Computed properties of InAl3N2Sb2 (Cmm2)

This crystal was derived from InGa3N2As2 (Cmm2; itself made from Ga3AlN4 by substitution) by replacing Ga by Al, then replacing As by Sb.

How was it computed?
We optimised the atoms and lattice with plane-wave PBEsol in VASP, keeping the symmetry. For comparison we relaxed it with the machine-learned potential PET-OMAD-S and r2SCAN (VASP).

Computing times, on virtual CPUs of a shared Intel Xeon server
Method | k-points | One run
PBEsol (VASP) | 7×7×7 | 2.4 min on 1 CPU
r2SCAN (VASP) | 7×7×7 | 3.5 min on 2 CPUs
HSE06 (VASP) | 6×6×6 | 11 min on 16 CPUs
HSEsol (VASP) | 6×6×6 | 11 min on 16 CPUs
PET-OMAD-S | n/a | under 1 s on 1 CPU
One run is the wall time to compute the 8-atom cell from scratch, at fixed geometry with those k-points, plus any analysis of its bands, orbitals and charges, which differs between methods. HSE06 (VASP) takes its exact exchange from every second k-point along each axis. HSEsol (VASP) takes its exact exchange from every second k-point along each axis.

Optical values are for the mean permittivity over polarisations, from direct transitions, broadened by 0.1 eV or more, and lack excitons, local fields and phonons. They have a k-mesh of their own (12×12×12), which can leave them a few per cent off. Free electrons have Gaussian fillings of 0.2 eV here, and an assumed damping of 0.1 eV. In tests on known metals, the reflectance of orange or red light was typically 5 points off, but up to 30 in coloured ones such as copper and gold. In tests on known crystals, the index and extinction at 193 nm were typically 0.1 off, and at times 0.6.

Where are the atoms?
The crystal is orthorhombic (Cmm2). Its primitive cell in extended XYZ format, in Å:
8
Lattice="4.2132 -3.1587 0 4.2132 3.1587 0 0 0 5.8243" pbc="T T T"
N 5.889 0 4.337
N 2.538 0 4.337
Al 4.213 0 5.15
Al 2.107 1.579 3.441
Al 2.107 -1.579 3.441
Sb 4.213 1.65 1.708
Sb 4.213 -1.65 1.708
In 0 0 5.001

What is known of its stability?
At 0 K, PET-OMAD-S finds no imaginary vibration in a supercell of 64 atoms.

What does the calculation predict?
Formation energy (eV/atom): PBEsol gives −0.328, PET-OMAD-S gives −0.327, r2SCAN gives −0.395
Volume per atom (Å³): PBEsol gives 19.38, PET-OMAD-S gives 19.29, r2SCAN gives 19.54
Reflectance at 589 nm (%): PBEsol gives 44.2, r2SCAN gives 43.2
Refractive index at 589 nm: PBEsol gives 2.86, r2SCAN gives 3.13
Extinction coefficient at 193 nm: PBEsol gives 2.17, r2SCAN gives 2.18
Bulk modulus (GPa): PET-OMAD-S gives 75

It has no band gap in PBEsol. It has none in HSE06 or HSEsol either.